Ag2NiGaO4 (P-3m1)

This crystal was derived from Ag2CrGaO4 (P-3m1) by replacing Cr by Al, then replacing Al by Ni.

PBEsol: plane-wave DFT (VASP), gave the structure
MACE-MPA-0: machine-learned potential, relaxed for itself

Computing times, on virtual CPUs of a shared Intel Xeon server
Method | k-points | One run
PBEsol (VASP) | 14×14×3 | not given
r2SCAN-L (VASP) | 14×14×3 | not given
r2SCAN (VASP) | 14×14×3 | not given
HSEsol (VASP) | 8×8×2 | not given
HSE06 (VASP) | 8×8×2 | not given
MACE-MPA-0 | n/a | under 1 s on 1 CPU
PBEsol+DMFT (w2dynamics) | 14×14×4 | 6.6 min on 8 CPUs
One run is the wall time to compute the 8-atom cell from scratch, at fixed geometry with those k-points, plus any analysis of its bands, orbitals and charges, which differs between methods. DMFT's k-points and times are for primitive cells, which can have fewer atoms, and one run covers its bands and all the iterations of its loop.

The density of states is a broadened average over interpolated bands, and can be 20% or more from the value at the Fermi level itself. Bulk Ag2NiGaO4 was computed with parallel spins. At its relaxed geometry under PBEsol, one antiparallel start ends within 15 meV per magnetic atom, so the true order is left open. A review of the runs doubts the band gap from HSE06 (VASP) and HSEsol (VASP), as the run may have ended in a false, metastable or unconverged electronic or spin state.

Property | Method and value
Formation energy (eV/atom) | PBEsol gives −0.986
Spin moment per atom (μB) | PBEsol gives 0.12
Volume per atom (Å³) | PBEsol gives 11.53, MACE-MPA-0 gives 12.20
Bulk modulus (GPa) | MACE-MPA-0 gives 133
Density of states at E_F (states/eV per atom) | PBEsol gives 0.30

It has no band gap in PBEsol, and the states at the Fermi level are mainly Ni d and O p. In Quantum ESPRESSO, PBEsol converged to another spin state. Dynamical mean-field theory (PBEsol+DMFT in w2dynamics; U = 8.9 eV and J = 0.93 eV on Ni d; a static U of 8 eV on O p) describes the paramagnet at 600 K. Such results depend on U and J, and some true Mott insulators stay metals. The paramagnet is a metal whose quasiparticles are damped, so its mass enhancement is rough. It has a mass enhancement of 2.9 and unscreened d moments of up to 1.1 μB.

At 0 K, MACE-MPA-0 finds no imaginary vibration in a supercell of 32 atoms.

data_Ag2NiGaO4
_symmetry_space_group_name_H-M 'P-3m1'
_symmetry_Int_Tables_number 164
_cell_length_a 2.952
_cell_length_b 2.952
_cell_length_c 12.217
_cell_angle_alpha 90
_cell_angle_beta 90
_cell_angle_gamma 120
loop_
_atom_site_label
_atom_site_fract_x
_atom_site_fract_y
_atom_site_fract_z
O1 0.3333 0.6667 0.0836
O2 0.3333 0.6667 0.4228
Ni1 0 0 0.5
Ga1 0 0 0
Ag1 0.3333 0.6667 0.2543